Relaxed structures: Hf2ZrNbN4

In Hf2ZrNbN4, one Nb atom in 4 was replaced by Mo, Ru or Ta. All runs used one cell of 32 atoms, in which the atoms and the lattice relaxed.

Hf2ZrNbN4 (Pmm2), relaxed in r2SCAN:
{"group": "Pmm2", "cell": {"a": 3.192, "b": 4.513, "c": 6.406}, "sites": [["Hf", "1a", 0, 0, 0.5076], ["Hf", "1d", 0.5, 0.5, 0.2465], ["N", "1b", 0, 0.5, 0.0113], ["N", "1b", 0, 0.5, 0.492], ["N", "1c", 0.5, 0, 0.2561], ["N", "1c", 0.5, 0, 0.7392], ["Nb", "1d", 0.5, 0.5, 0.7588], ["Zr", "1a", 0, 0, 0.9886]]}

Hf2ZrNbN4 (Pmm2), relaxed in PBEsol:
{"group": "Pmm2", "cell": {"a": 3.17, "b": 4.486, "c": 6.353}, "sites": [["Hf", "1a", 0, 0, 0.5056], ["Hf", "1d", 0.5, 0.5, 0.2481], ["N", "1b", 0, 0.5, 0.0061], ["N", "1b", 0, 0.5, 0.4957], ["N", "1c", 0.5, 0, 0.2549], ["N", "1c", 0.5, 0, 0.7429], ["Nb", "1d", 0.5, 0.5, 0.7544], ["Zr", "1a", 0, 0, 0.9923]]}

Hf2ZrNbN4 (Pmm2), relaxed in HSE03:
{"group": "Pmm2", "cell": {"a": 3.183, "b": 4.5, "c": 6.382}, "sites": [["Hf", "1a", 0, 0, 0.5079], ["Hf", "1d", 0.5, 0.5, 0.2466], ["N", "1b", 0, 0.5, 0.0097], ["N", "1b", 0, 0.5, 0.4931], ["N", "1c", 0.5, 0, 0.255], ["N", "1c", 0.5, 0, 0.741], ["Nb", "1d", 0.5, 0.5, 0.7581], ["Zr", "1a", 0, 0, 0.9886]]}

Hf2ZrNbN4 (Pmm2), relaxed in HSE06:
{"group": "Pmm2", "cell": {"a": 3.183, "b": 4.496, "c": 6.382}, "sites": [["Hf", "1a", 0, 0, 0.5084], ["Hf", "1d", 0.5, 0.5, 0.2459], ["N", "1b", 0, 0.5, 0.0106], ["N", "1b", 0, 0.5, 0.4926], ["N", "1c", 0.5, 0, 0.2551], ["N", "1c", 0.5, 0, 0.7402], ["Nb", "1d", 0.5, 0.5, 0.7595], ["Zr", "1a", 0, 0, 0.9876]]}

Mo substituting for Nb in Hf2ZrNbN4 (Pmm2), 1 in 4, relaxed in r2SCAN:
{"group": "Fmm2", "cell": {"a": 9.019, "b": 12.76, "c": 12.805}, "sites": [["Hf", "4a", 0, 0, 0.251], ["Hf", "4a", 0, 0, 0.7559], ["Hf", "8c", 0, 0.2495, 0.7506], ["Hf", "16e", 0.2477, 0.1245, 0.6216], ["Mo", "4a", 0, 0, 0.9842], ["N", "8b", 0.25, 0.25, 0.0058], ["N", "8b", 0.25, 0.25, 0.2475], ["N", "8c", 0, 0.1242, 0.6306], ["N", "8c", 0, 0.1245, 0.3681], ["N", "8c", 0, 0.1252, 0.1271], ["N", "8c", 0, 0.1296, 0.8705], ["N", "8d", 0.246, 0, 0.0067], ["N", "8d", 0.2499, 0, 0.2476], ["Nb", "4a", 0, 0, 0.4969], ["Nb", "8c", 0, 0.2457, 0.4955], ["Zr", "16e", 0.2497, 0.1246, 0.8813]]}

Mo substituting for Nb in Hf2ZrNbN4 (Pmm2), 1 in 4, relaxed in PBEsol:
{"group": "Fmm2", "cell": {"a": 8.966, "b": 12.657, "c": 12.689}, "sites": [["Hf", "4a", 0, 0, 0.2509], ["Hf", "4a", 0, 0, 0.7519], ["Hf", "8c", 0, 0.25, 0.2506], ["Hf", "16e", 0.2498, 0.1247, 0.6224], ["Mo", "4a", 0, 0, 0.9952], ["N", "8b", 0.25, 0.25, 0.0036], ["N", "8b", 0.25, 0.25, 0.2479], ["N", "8c", 0, 0.1247, 0.6274], ["N", "8c", 0, 0.125, 0.1262], ["N", "8c", 0, 0.1253, 0.3716], ["N", "8c", 0, 0.1262, 0.8724], ["N", "8d", 0.2492, 0, 0.0042], ["N", "8d", 0.25, 0, 0.7479], ["Nb", "4a", 0, 0, 0.4967], ["Nb", "8c", 0, 0.2487, 0.4979], ["Zr", "16e", 0.2499, 0.1247, 0.3791]]}

Mo substituting for Nb in Hf2ZrNbN4 (Pmm2), 1 in 4, relaxed in HSE06:
{"group": "Fmm2", "cell": {"a": 8.993, "b": 12.719, "c": 12.76}, "sites": [["Hf", "4a", 0, 0, 0.2517], ["Hf", "4a", 0, 0, 0.7561], ["Hf", "8c", 0, 0.2495, 0.7506], ["Hf", "16e", 0.2475, 0.1245, 0.6211], ["Mo", "4a", 0, 0, 0.9833], ["N", "8b", 0.25, 0.25, 0.0056], ["N", "8b", 0.25, 0.25, 0.248], ["N", "8c", 0, 0.1247, 0.6303], ["N", "8c", 0, 0.1247, 0.3686], ["N", "8c", 0, 0.1251, 0.127], ["N", "8c", 0, 0.1297, 0.8701], ["N", "8d", 0.2456, 0, 0.0062], ["N", "8d", 0.25, 0, 0.2482], ["Nb", "4a", 0, 0, 0.4976], ["Nb", "8c", 0, 0.2461, 0.495], ["Zr", "16e", 0.2493, 0.1248, 0.882]]}

Ru substituting for Nb in Hf2ZrNbN4 (Pmm2), 1 in 4, relaxed in r2SCAN:
{"group": "Fmm2", "cell": {"a": 8.974, "b": 12.81, "c": 13.0}, "sites": [["Hf", "4a", 0, 0, 0.251], ["Hf", "4a", 0, 0, 0.7489], ["Hf", "8c", 0, 0.2498, 0.2519], ["Hf", "16e", 0.2481, 0.1236, 0.1208], ["N", "8b", 0.25, 0.25, 0.0058], ["N", "8b", 0.25, 0.25, 0.2488], ["N", "8c", 0, 0.1242, 0.3702], ["N", "8c", 0, 0.1247, 0.6312], ["N", "8c", 0, 0.1285, 0.1376], ["N", "8c", 0, 0.1359, 0.8686], ["N", "8d", 0.2481, 0, 0.0116], ["N", "8d", 0.2489, 0, 0.2465], ["Nb", "4a", 0, 0, 0.4979], ["Nb", "8c", 0, 0.2464, 0.4969], ["Ru", "4a", 0, 0, 0.9462], ["Zr", "16e", 0.2483, 0.1225, 0.8836]]}

Ru substituting for Nb in Hf2ZrNbN4 (Pmm2), 1 in 4, relaxed in PBEsol:
{"group": "Fmm2", "cell": {"a": 8.937, "b": 12.712, "c": 12.849}, "sites": [["Hf", "4a", 0, 0, 0.2503], ["Hf", "4a", 0, 0, 0.7486], ["Hf", "8c", 0, 0.2495, 0.7514], ["Hf", "16e", 0.2481, 0.1237, 0.122], ["N", "8b", 0.25, 0.25, 0.0045], ["N", "8b", 0.25, 0.25, 0.2497], ["N", "8c", 0, 0.1244, 0.3729], ["N", "8c", 0, 0.1245, 0.6287], ["N", "8c", 0, 0.1281, 0.1353], ["N", "8c", 0, 0.1342, 0.8705], ["N", "8d", 0.2493, 0, 0.0092], ["N", "8d", 0.2494, 0, 0.2479], ["Nb", "4a", 0, 0, 0.4985], ["Nb", "8c", 0, 0.2478, 0.4985], ["Ru", "4a", 0, 0, 0.951], ["Zr", "16e", 0.2483, 0.1232, 0.8817]]}

Ru substituting for Nb in Hf2ZrNbN4 (Pmm2), 1 in 4, relaxed in HSE06:
{"group": "Fmm2", "cell": {"a": 8.929, "b": 12.789, "c": 12.965}, "sites": [["Hf", "4a", 0, 0, 0.2518], ["Hf", "4a", 0, 0, 0.7492], ["Hf", "8c", 0, 0.2497, 0.2521], ["Hf", "16e", 0.2486, 0.1234, 0.1199], ["N", "8b", 0.25, 0.25, 0.0055], ["N", "8b", 0.25, 0.25, 0.2494], ["N", "8c", 0, 0.1247, 0.3709], ["N", "8c", 0, 0.125, 0.6306], ["N", "8c", 0, 0.1283, 0.1385], ["N", "8c", 0, 0.1343, 0.8675], ["N", "8d", 0.2448, 0, 0.0112], ["N", "8d", 0.2489, 0, 0.247], ["Nb", "4a", 0, 0, 0.4981], ["Nb", "8c", 0, 0.2485, 0.496], ["Ru", "4a", 0, 0, 0.9463], ["Zr", "16e", 0.2483, 0.1226, 0.8844]]}

Ta substituting for Nb in Hf2ZrNbN4 (Pmm2), 1 in 4, relaxed in r2SCAN:
{"group": "Fmm2", "cell": {"a": 9.023, "b": 12.763, "c": 12.796}, "sites": [["Hf", "4a", 0, 0, 0.2518], ["Hf", "4a", 0, 0, 0.7507], ["Hf", "8c", 0, 0.2493, 0.7525], ["Hf", "16e", 0.249, 0.1254, 0.6217], ["N", "8b", 0.25, 0.25, 0.0054], ["N", "8b", 0.25, 0.25, 0.2468], ["N", "8c", 0, 0.1229, 0.8716], ["N", "8c", 0, 0.1233, 0.127], ["N", "8c", 0, 0.1241, 0.3695], ["N", "8c", 0, 0.1253, 0.6289], ["N", "8d", 0.2459, 0, 0.005], ["N", "8d", 0.2497, 0, 0.2469], ["Nb", "4a", 0, 0, 0.4975], ["Nb", "8c", 0, 0.2495, 0.4954], ["Ta", "4a", 0, 0, 0.995], ["Zr", "16e", 0.25, 0.1256, 0.3801]]}

Ta substituting for Nb in Hf2ZrNbN4 (Pmm2), 1 in 4, relaxed in PBEsol:
{"group": "Fmm2", "cell": {"a": 8.97, "b": 12.681, "c": 12.695}, "sites": [["Hf", "4a", 0, 0, 0.2514], ["Hf", "4a", 0, 0, 0.7503], ["Hf", "8c", 0, 0.2497, 0.7512], ["Hf", "16e", 0.2493, 0.1253, 0.6225], ["N", "8b", 0.25, 0.25, 0.0036], ["N", "8b", 0.25, 0.25, 0.2475], ["N", "8c", 0, 0.1235, 0.8735], ["N", "8c", 0, 0.1236, 0.1257], ["N", "8c", 0, 0.1247, 0.3719], ["N", "8c", 0, 0.125, 0.6272], ["N", "8d", 0.247, 0, 0.0034], ["N", "8d", 0.2499, 0, 0.2475], ["Nb", "4a", 0, 0, 0.4984], ["Nb", "8c", 0, 0.2496, 0.4977], ["Ta", "4a", 0, 0, 0.9975], ["Zr", "16e", 0.2498, 0.1254, 0.3785]]}

Ta substituting for Nb in Hf2ZrNbN4 (Pmm2), 1 in 4, relaxed in HSE03:
{"group": "Fmm2", "cell": {"a": 8.999, "b": 12.73, "c": 12.753}, "sites": [["Hf", "4a", 0, 0, 0.2521], ["Hf", "4a", 0, 0, 0.7506], ["Hf", "8c", 0, 0.2494, 0.7523], ["Hf", "16e", 0.249, 0.1254, 0.6215], ["N", "8b", 0.25, 0.25, 0.0045], ["N", "8b", 0.25, 0.25, 0.2474], ["N", "8c", 0, 0.123, 0.8721], ["N", "8c", 0, 0.1233, 0.1267], ["N", "8c", 0, 0.1243, 0.3703], ["N", "8c", 0, 0.1253, 0.6284], ["N", "8d", 0.2463, 0, 0.0041], ["N", "8d", 0.2497, 0, 0.2474], ["Nb", "4a", 0, 0, 0.4977], ["Nb", "8c", 0, 0.2495, 0.4958], ["Ta", "4a", 0, 0, 0.9956], ["Zr", "16e", 0.25, 0.1255, 0.88]]}

Ta substituting for Nb in Hf2ZrNbN4 (Pmm2), 1 in 4, relaxed in HSE06:
{"group": "Fmm2", "cell": {"a": 8.994, "b": 12.729, "c": 12.751}, "sites": [["Hf", "4a", 0, 0, 0.2523], ["Hf", "4a", 0, 0, 0.7508], ["Hf", "8c", 0, 0.2493, 0.7528], ["Hf", "16e", 0.2489, 0.1254, 0.6213], ["N", "8b", 0.25, 0.25, 0.0049], ["N", "8b", 0.25, 0.25, 0.2473], ["N", "8c", 0, 0.123, 0.8717], ["N", "8c", 0, 0.1232, 0.1268], ["N", "8c", 0, 0.1242, 0.3699], ["N", "8c", 0, 0.1254, 0.6287], ["N", "8d", 0.2462, 0, 0.0045], ["N", "8d", 0.2496, 0, 0.2473], ["Nb", "4a", 0, 0, 0.4973], ["Nb", "8c", 0, 0.2494, 0.4951], ["Ta", "4a", 0, 0, 0.9945], ["Zr", "16e", 0.2498, 0.1256, 0.8805]]}
